Relaxed structures: VTaCSe2

Biaxial strain was applied to VTaCSe2 in the (11-20) plane. Positive strain is tensile. The atoms and the rest of the lattice relaxed, so that the only stress is the imposed one.

VTaCSe2 (P3m1), relaxed in LDA (VASP):
{"group": "P3m1", "cell": {"a": 3.18, "c": 8.754}, "sites": [["C", "1a", 0, 0, 0.1249], ["Se", "1b", "1/3", "2/3", 0.4313], ["Se", "1c", "2/3", "1/3", 0.7817], ["Ta", "1b", "1/3", "2/3", 0.9899], ["V", "1c", "2/3", "1/3", 0.2398]]}

VTaCSe2 (P3m1), relaxed in vdW-DF-C09 (SIESTA):
{"group": "P3m1", "cell": {"a": 3.225, "c": 8.842}, "sites": [["C", "1a", 0, 0, 0.1233], ["Se", "1b", "1/3", "2/3", 0.432], ["Se", "1c", "2/3", "1/3", 0.7826], ["Ta", "1b", "1/3", "2/3", 0.9907], ["V", "1c", "2/3", "1/3", 0.2389]]}

VTaCSe2 (P3m1), -0.75% biaxial strain in the (11-20) plane, relaxed in r2SCAN+D3(BJ) (our DFT code):
{"group": "Cm", "cell": {"a": 5.543, "b": 3.231, "c": 8.803, "beta": 90.0}, "sites": [["C", "2a", 0.1664, 0.5, 0.1231], ["Se", "2a", 0.3342, 0, 0.7846], ["Se", "2a", 0.4994, 0.5, 0.4298], ["Ta", "2a", 0, 0, 0.99], ["V", "2a", 0.3333, 0, 0.2401]]}

VTaCSe2 (P3m1), -0.75% biaxial strain in the (11-20) plane, relaxed in rVV10 (our DFT code):
{"group": "Cm", "cell": {"a": 5.621, "b": 3.277, "c": 8.927, "beta": 90.0}, "sites": [["C", "2a", 0.1664, 0.5, 0.1232], ["Se", "2a", 0.3342, 0, 0.7839], ["Se", "2a", 0.4994, 0.5, 0.4307], ["Ta", "2a", 0, 0, 0.9908], ["V", "2a", 0.3333, 0, 0.2391]]}

VTaCSe2 (P3m1), -0.75% biaxial strain in the (11-20) plane, relaxed in LDA (VASP):
{"group": "Cm", "cell": {"a": 5.467, "b": 3.187, "c": 8.688, "beta": 90.0}, "sites": [["C", "2a", 0.1664, 0.5, 0.1251], ["Se", "2a", 0.3343, 0, 0.7789], ["Se", "2a", 0.4993, 0.5, 0.4339], ["Ta", "2a", 0.0002, 0, 0.9888], ["V", "2a", 0.3331, 0, 0.2409]]}

VTaCSe2 (P3m1), -0.75% biaxial strain in the (11-20) plane, relaxed in HSE06+D3(BJ) (our DFT code):
{"group": "Cm", "cell": {"a": 5.447, "b": 3.175, "c": 8.48, "beta": 90.0}, "sites": [["C", "2a", 0.1665, 0.5, 0.1265], ["Se", "2a", 0.3343, 0, 0.7725], ["Se", "2a", 0.4993, 0.5, 0.4392], ["Ta", "2a", 0.0003, 0, 0.9858], ["V", "2a", 0.333, 0, 0.2437]]}

VTaCSe2 (P3m1), -0.75% biaxial strain in the (11-20) plane, relaxed in vdW-DF-C09 (SIESTA):
{"group": "Cm", "cell": {"a": 5.544, "b": 3.232, "c": 8.776, "beta": 90.0}, "sites": [["C", "2a", 0.1664, 0.5, 0.1236], ["Se", "2a", 0.3342, 0, 0.7801], ["Se", "2a", 0.4993, 0.5, 0.4343], ["Ta", "2a", 0.0001, 0, 0.9897], ["V", "2a", 0.3333, 0, 0.2399]]}

VTaCSe2 (P3m1), +0.75% biaxial strain in the (11-20) plane, relaxed in r2SCAN+D3(BJ) (our DFT code):
{"group": "Cm", "cell": {"a": 5.627, "b": 3.219, "c": 8.937, "beta": 90.0}, "sites": [["C", "2a", 0.333, 0, 0.8774], ["Se", "2a", 0.1675, 0.5, 0.2099], ["Se", "2a", 0.4995, 0.5, 0.5752], ["Ta", "2a", 0.5, 0.5, 0.0079], ["V", "2a", 0.1668, 0.5, 0.7619]]}

VTaCSe2 (P3m1), +0.75% biaxial strain in the (11-20) plane, relaxed in rVV10 (our DFT code):
{"group": "Cm", "cell": {"a": 5.705, "b": 3.263, "c": 9.062, "beta": 90.0}, "sites": [["C", "2a", 0.333, 0, 0.8774], ["Se", "2a", 0.1675, 0.5, 0.2108], ["Se", "2a", 0.4995, 0.5, 0.5742], ["Ta", "2a", 0.5, 0.5, 0.0071], ["V", "2a", 0.1667, 0.5, 0.7629]]}

VTaCSe2 (P3m1), +0.75% biaxial strain in the (11-20) plane, relaxed in LDA (VASP):
{"group": "Cm", "cell": {"a": 5.55, "b": 3.175, "c": 8.819, "beta": 90.0}, "sites": [["C", "2a", 0.3331, 0, 0.8754], ["Se", "2a", 0.1676, 0.5, 0.2154], ["Se", "2a", 0.4993, 0.5, 0.5713], ["Ta", "2a", 0.0001, 0, 0.009], ["V", "2a", 0.1665, 0.5, 0.7613]]}

VTaCSe2 (P3m1), +0.75% biaxial strain in the (11-20) plane, relaxed in HSE06+D3(BJ) (our DFT code):
{"group": "Cm", "cell": {"a": 5.529, "b": 3.162, "c": 8.608, "beta": 90.0}, "sites": [["C", "2a", 0.3331, 0, 0.874], ["Se", "2a", 0.1675, 0.5, 0.2224], ["Se", "2a", 0.4994, 0.5, 0.5655], ["Ta", "2a", 0.0002, 0, 0.0122], ["V", "2a", 0.1664, 0.5, 0.7582]]}

VTaCSe2 (P3m1), +0.75% biaxial strain in the (11-20) plane, relaxed in vdW-DF-C09 (SIESTA):
{"group": "Cm", "cell": {"a": 5.627, "b": 3.22, "c": 8.909, "beta": 90.0}, "sites": [["C", "2a", 0.3331, 0, 0.8769], ["Se", "2a", 0.1676, 0.5, 0.2144], ["Se", "2a", 0.4993, 0.5, 0.5707], ["Ta", "2a", 0.0001, 0, 0.0081], ["V", "2a", 0.1666, 0.5, 0.7622]]}

VTaCSe2 (P3m1), +1.5% biaxial strain in the (11-20) plane, relaxed in r2SCAN+D3(BJ) (our DFT code):
{"group": "Cm", "cell": {"a": 5.669, "b": 3.213, "c": 9.003, "beta": 90.0}, "sites": [["C", "2a", 0.3326, 0, 0.8777], ["Se", "2a", 0.1682, 0.5, 0.2072], ["Se", "2a", 0.4991, 0.5, 0.5777], ["Ta", "2a", 0.4999, 0.5, 0.0068], ["V", "2a", 0.1669, 0.5, 0.763]]}

VTaCSe2 (P3m1), +1.5% biaxial strain in the (11-20) plane, relaxed in rVV10 (our DFT code):
{"group": "Cm", "cell": {"a": 5.748, "b": 3.257, "c": 9.13, "beta": 90.0}, "sites": [["C", "2a", 0.3326, 0, 0.8776], ["Se", "2a", 0.1682, 0.5, 0.208], ["Se", "2a", 0.4991, 0.5, 0.5767], ["Ta", "2a", 0.4999, 0.5, 0.0061], ["V", "2a", 0.1669, 0.5, 0.7639]]}

VTaCSe2 (P3m1), +1.5% biaxial strain in the (11-20) plane, relaxed in LDA (VASP):
{"group": "Cm", "cell": {"a": 5.591, "b": 3.169, "c": 8.885, "beta": 90.0}, "sites": [["C", "2a", 0.3328, 0, 0.8756], ["Se", "2a", 0.1685, 0.5, 0.2124], ["Se", "2a", 0.4988, 0.5, 0.5741], ["Ta", "2a", 0.0002, 0, 0.0079], ["V", "2a", 0.1665, 0.5, 0.7624]]}

VTaCSe2 (P3m1), +1.5% biaxial strain in the (11-20) plane, relaxed in HSE06+D3(BJ) (our DFT code):
{"group": "Cm", "cell": {"a": 5.571, "b": 3.155, "c": 8.672, "beta": 90.0}, "sites": [["C", "2a", 0.3329, 0, 0.8743], ["Se", "2a", 0.1683, 0.5, 0.2197], ["Se", "2a", 0.4989, 0.5, 0.568], ["Ta", "2a", 0.0004, 0, 0.0112], ["V", "2a", 0.1661, 0.5, 0.7592]]}

VTaCSe2 (P3m1), +1.5% biaxial strain in the (11-20) plane, relaxed in vdW-DF-C09 (SIESTA):
{"group": "Cm", "cell": {"a": 5.669, "b": 3.214, "c": 8.975, "beta": 90.0}, "sites": [["C", "2a", 0.3328, 0, 0.8772], ["Se", "2a", 0.1683, 0.5, 0.2117], ["Se", "2a", 0.4989, 0.5, 0.5732], ["Ta", "2a", 0.0001, 0, 0.0071], ["V", "2a", 0.1667, 0.5, 0.7632]]}

VTaCSe2 (P3m1), +1.5% biaxial strain in the (11-20) plane, other dimensions held, relaxed in r2SCAN+D3(BJ) (our DFT code):
{"group": "Cm", "cell": {"a": 5.669, "b": 3.224, "c": 9.003, "beta": 90.0}, "sites": [["C", "2a", 0.3328, 0, 0.8778], ["Se", "2a", 0.1679, 0.5, 0.2068], ["Se", "2a", 0.4992, 0.5, 0.5781], ["Ta", "2a", 0.4999, 0.5, 0.0067], ["V", "2a", 0.1669, 0.5, 0.7631]]}

VTaCSe2 (P3m1), +1.5% biaxial strain in the (11-20) plane, other dimensions held, relaxed in rVV10 (our DFT code):
{"group": "Cm", "cell": {"a": 5.748, "b": 3.27, "c": 9.13, "beta": 90.0}, "sites": [["C", "2a", 0.3328, 0, 0.8778], ["Se", "2a", 0.1678, 0.5, 0.2076], ["Se", "2a", 0.4993, 0.5, 0.577], ["Ta", "2a", 0.4999, 0.5, 0.0059], ["V", "2a", 0.1669, 0.5, 0.7641]]}

VTaCSe2 (P3m1), +1.5% biaxial strain in the (11-20) plane, other dimensions held, relaxed in LDA (VASP):
{"group": "Cm", "cell": {"a": 5.591, "b": 3.18, "c": 8.885, "beta": 90.0}, "sites": [["C", "2a", 0.3329, 0, 0.8758], ["Se", "2a", 0.1681, 0.5, 0.212], ["Se", "2a", 0.499, 0.5, 0.5744], ["Ta", "2a", 0.0001, 0, 0.0077], ["V", "2a", 0.1666, 0.5, 0.7625]]}

VTaCSe2 (P3m1), +1.5% biaxial strain in the (11-20) plane, other dimensions held, relaxed in HSE06+D3(BJ) (our DFT code):
{"group": "Cm", "cell": {"a": 5.571, "b": 3.169, "c": 8.672, "beta": 90.0}, "sites": [["C", "2a", 0.333, 0, 0.8744], ["Se", "2a", 0.168, 0.5, 0.2192], ["Se", "2a", 0.4992, 0.5, 0.5683], ["Ta", "2a", 0.0004, 0, 0.011], ["V", "2a", 0.1662, 0.5, 0.7594]]}

VTaCSe2 (P3m1), +1.5% biaxial strain in the (11-20) plane, other dimensions held, relaxed in vdW-DF-C09 (SIESTA):
{"group": "Cm", "cell": {"a": 5.669, "b": 3.225, "c": 8.975, "beta": 90.0}, "sites": [["C", "2a", 0.3329, 0, 0.8773], ["Se", "2a", 0.168, 0.5, 0.2114], ["Se", "2a", 0.4991, 0.5, 0.5735], ["Ta", "2a", 0, 0, 0.0069], ["V", "2a", 0.1667, 0.5, 0.7633]]}
